Relaxed structures: Ge4S2SeTe

Biaxial strain was applied to Ge4S2SeTe in the (001) plane. Positive strain is tensile. Indices refer to the conventional cell of the ordered crystal (Pm). The atoms and the rest of the lattice relaxed, so that the only stress is the imposed one.

Ge4S2SeTe (Pm), -1% biaxial strain in the (001) plane, relaxed in rev-vdW-DF2 (VASP):
{"group": "Pm", "cell": {"a": 4.406, "b": 3.827, "c": 10.999, "beta": 90.22}, "sites": [["Ge", "1a", 0.5955, 0, 0.3763], ["Ge", "1a", 0.9424, 0, 0.8613], ["Ge", "1b", 0.1378, 0.5, 0.1275], ["Ge", "1b", 0.3465, 0.5, 0.6115], ["S", "1a", 0.4961, 0, 0.1588], ["S", "1a", 0.9909, 0, 0.6429], ["Se", "1b", 0.9909, 0.5, 0.3586], ["Te", "1b", 0.4998, 0.5, 0.8632]]}

Ge4S2SeTe (Pm), +1% biaxial strain in the (001) plane, relaxed in rev-vdW-DF2 (VASP):
{"group": "Pm", "cell": {"a": 4.495, "b": 3.905, "c": 10.896, "beta": 90.14}, "sites": [["Ge", "1a", 0.5993, 0, 0.3772], ["Ge", "1a", 0.9383, 0, 0.8633], ["Ge", "1b", 0.1419, 0.5, 0.1271], ["Ge", "1b", 0.3427, 0.5, 0.6097], ["S", "1a", 0.4885, 0, 0.1592], ["S", "1a", 0.9994, 0, 0.6436], ["Se", "1b", 0.9829, 0.5, 0.3584], ["Te", "1b", 0.507, 0.5, 0.8615]]}

Ge4S2SeTe (Pm), +2% biaxial strain in the (001) plane, relaxed in rev-vdW-DF2 (VASP):
{"group": "Pm", "cell": {"a": 4.539, "b": 3.943, "c": 10.835, "beta": 90.11}, "sites": [["Ge", "1a", 0.6012, 0, 0.3778], ["Ge", "1a", 0.9363, 0, 0.8644], ["Ge", "1b", 0.1437, 0.5, 0.1268], ["Ge", "1b", 0.3408, 0.5, 0.6085], ["S", "1a", 0.0038, 0, 0.6438], ["S", "1a", 0.4845, 0, 0.1595], ["Se", "1b", 0.9788, 0.5, 0.3583], ["Te", "1b", 0.5109, 0.5, 0.8607]]}

Ge4S2SeTe (Pm), +2% biaxial strain in the (001) plane, other dimensions held, relaxed in rev-vdW-DF2 (VASP):
{"group": "Pm", "cell": {"a": 4.539, "b": 3.943, "c": 10.95, "beta": 90.19}, "sites": [["Ge", "1a", 0.6022, 0, 0.3762], ["Ge", "1a", 0.9356, 0, 0.8622], ["Ge", "1b", 0.1431, 0.5, 0.1286], ["Ge", "1b", 0.3412, 0.5, 0.6108], ["S", "1a", 0.0027, 0, 0.6438], ["S", "1a", 0.485, 0, 0.16], ["Se", "1b", 0.9808, 0.5, 0.3578], ["Te", "1b", 0.5093, 0.5, 0.8606]]}
